Relaxed structures: Y2ScAlN4

In Y2ScAlN4, a fraction x of the Al atoms was replaced by In. Every composition used one cell of 16 atoms with 2 of these sites, and the atoms and the lattice relaxed.

Y2ScAlN4 (Cm), relaxed in PBE (VASP):
{"group": "Cm", "cell": {"a": 5.682, "b": 3.281, "c": 10.773, "beta": 100.13}, "sites": [["Al", "2a", 0.2523, 0.5, 0.2567], ["N", "2a", 0.1211, 0, 0.3636], ["N", "2a", 0.1266, 0.5, 0.8799], ["N", "2a", 0.3687, 0.5, 0.6062], ["N", "2a", 0.3842, 0, 0.1523], ["Sc", "2a", 0.4943, 0, 0.483], ["Y", "2a", 0.0055, 0, 0.0164], ["Y", "2a", 0.2473, 0, 0.7418]]}
